Relaxed structures: V

In pure V, a fraction x of the V atoms was replaced by Ta. Every composition used one cell of 4 atoms, and the atoms and the lattice relaxed.

TaV3 (Fm-3m), relaxed in PBEsol (VASP):
{"group": "Fm-3m", "cell": {"a": 6.102}, "sites": [["Ta", "4a", 0, 0, 0], ["V", "4b", 0, 0, 0.5], ["V", "8c", 0.25, 0.25, 0.25]]}

TaV (Pm-3m), relaxed in PBEsol (VASP):
{"group": "Pm-3m", "cell": {"a": 3.132}, "sites": [["Ta", "1a", 0, 0, 0], ["V", "1b", 0.5, 0.5, 0.5]]}

Ta3V (Fm-3m), relaxed in PBEsol (VASP):
{"group": "Fm-3m", "cell": {"a": 6.426}, "sites": [["Ta", "4b", 0, 0, 0.5], ["Ta", "8c", 0.25, 0.25, 0.25], ["V", "4a", 0, 0, 0]]}
